Monoclinic Y2Bi2Se3Te3 from first principles

The starting structure is that of LuBiTe3 (R3m), with half of the Te replaced by Se and Lu replaced by Y in one ordered arrangement.

VASP relaxed the cell in PBE+D3(BJ), with PBE PAW potentials (Se, Y_sv, Te, Bi_d), a 450 eV cutoff, Gaussian smearing of 0.02 eV. That geometry also served for the hybrid PBE0@PBE (GPAW). A copy was also relaxed with the machine-learned potential MACE-MPA-0+D3(BJ).

Computing times, on virtual CPUs of a shared server
Method | k-points | One run
PBE+D3(BJ) (VASP) | 6×3×3 | not given
r2SCAN+rVV10 (VASP) | 6×3×3 | not given
PBE0@PBE (GPAW) | 3×2×2 | 4.5 min on 2 CPUs
MACE-MPA-0+D3(BJ) | n/a | under 1 s on 1 CPU
One run is the wall time to compute the 10-atom cell from scratch, at fixed geometry with those k-points, plus any analysis of its bands, orbitals and charges, which differs between methods.

Spin-orbit coupling is left out of the properties listed below, though the crystal holds Bi and Te.

The crystal is monoclinic (Cm). Its primitive cell in extended XYZ format, in Å:
10
Lattice="0 4.2118 0 -0.8612 0 7.234 9.9841 -2.1059 -0.0366" pbc="T T T"
Se 9.285 0 3.567
Se 6.489 0 0.781
Se 5.974 2.106 4.382
Y 7.698 2.106 2.197
Y 7.211 0 5.703
Te 3.464 0 2.856
Te 8.987 2.106 7.176
Te 2.914 2.106 6.44
Bi 1.825 2.106 1.479
Bi 1.321 0 4.986

At 0 K, MACE-MPA-0+D3(BJ) finds no imaginary vibration in a supercell of 80 atoms.

Band gap (eV): PBE+D3(BJ) gives 0.91, PBE0@PBE gives 1.93
Formation energy (eV/atom): PBE+D3(BJ) gives −1.008, MACE-MPA-0+D3(BJ) gives −1.036
Volume per atom (Å³): PBE+D3(BJ) gives 30.41, MACE-MPA-0+D3(BJ) gives 30.74
Bulk modulus (GPa): MACE-MPA-0+D3(BJ) gives 36
Harmonic-mean electron mass (m_e): PBE+D3(BJ) gives 0.217

In PBE+D3(BJ) the gap is direct; the valence edge is mainly Te p and Se p.